Crystal record: Sr2Mg2ZnCu3Si4 (Cm)

This crystal was derived from SrMgZn2Si2 (P-3m1) by replacing 75% of the Zn by Cu in an ordered pattern.

Method
We optimised the atoms and lattice with plane-wave PBEsol, keeping the symmetry. For comparison we relaxed it with the hybrid HSE06, the machine-learned potential PET-OMat-S and r2SCAN.

Computing times, on virtual CPUs of a shared AMD EPYC server
Method | k-points | One run
PBEsol | 10×10×10 | 3.6 min on 2 CPUs
r2SCAN | 10×10×10 | 2.8 min on 2 CPUs
HSE06 | 10×10×10 | 2.9 min on 16 CPUs
PET-OMat-S | n/a | under 1 s on 1 CPU
One run is the wall time to compute the 12-atom cell from scratch, at fixed geometry with those k-points, plus any analysis of its bands, orbitals and charges, which differs between methods.

HSE06 tends to make a metal's bands too wide and its moments too large, so a GGA is often nearer to measurement. The density of states is a broadened average over interpolated bands, and can be 20% or more from the value at the Fermi level itself.

Structure
data_Sr2Mg2ZnCu3Si4
_symmetry_space_group_name_H-M 'Cm'
_symmetry_Int_Tables_number 8
_cell_length_a 16.258
_cell_length_b 4.152
_cell_length_c 7.201
_cell_angle_alpha 90
_cell_angle_beta 116.23
_cell_angle_gamma 90
loop_
_atom_site_label
_atom_site_fract_x
_atom_site_fract_y
_atom_site_fract_z
Mg1 0.2469 0 0.2488
Mg2 0.7459 0 0.7438
Si1 0.3564 0 0.6988
Si2 0.8524 0 0.1783
Si3 0.6437 0 0.31
Si4 0.1445 0 0.811
Cu1 0.1638 0 0.4969
Cu2 0.6662 0 0.9994
Zn1 0.8474 0 0.5124
Cu3 0.3306 0 0.9989
Sr1 0.0015 0 0.0051
Sr2 0.5007 0 0.4966

Properties
Formation energy (eV/atom): PBEsol gives −0.306, HSE06 gives −0.255, PET-OMat-S gives −0.276, r2SCAN gives −0.301
Volume per atom (Å³): PBEsol gives 18.17, HSE06 gives 18.88, PET-OMat-S gives 18.88, r2SCAN gives 18.61
Bulk modulus (GPa): PET-OMat-S gives 65
Density of states within 0.4 eV of E_F (states/eV per atom): PBEsol gives 0.37, HSE06 gives 0.33, r2SCAN gives 0.37

It has no band gap in PBEsol, and the states at the Fermi level are mainly Si p. It has none in HSE06 either.

Stability
At 0 K, PET-OMat-S finds no imaginary vibration in a supercell of 24 atoms.